Relaxed structures: Zn2GeSiN4

In Zn2GeSiN4, a fraction x of the Ge atoms was replaced by Sn. Every composition used one cell of 16 atoms with 2 of these sites, and the atoms and the lattice relaxed.

Zn2GeSiN4 (Pc), relaxed in PBE (VASP):
{"group": "Pc", "cell": {"a": 5.161, "b": 5.395, "c": 8.212, "beta": 128.81}, "sites": [["Ge", "2a", 0.8682, 0.3247, 0.8742], ["N", "2a", 0.2625, 0.1894, 0.1091], ["N", "2a", 0.5309, 0.3105, 0.9004], ["N", "2a", 0.737, 0.1351, 0.6412], ["N", "2a", 0.9443, 0.3418, 0.3488], ["Si", "2a", 0.6189, 0.1763, 0.125], ["Zn", "2a", 0.1203, 0.1615, 0.6253], ["Zn", "2a", 0.3699, 0.33, 0.376]]}
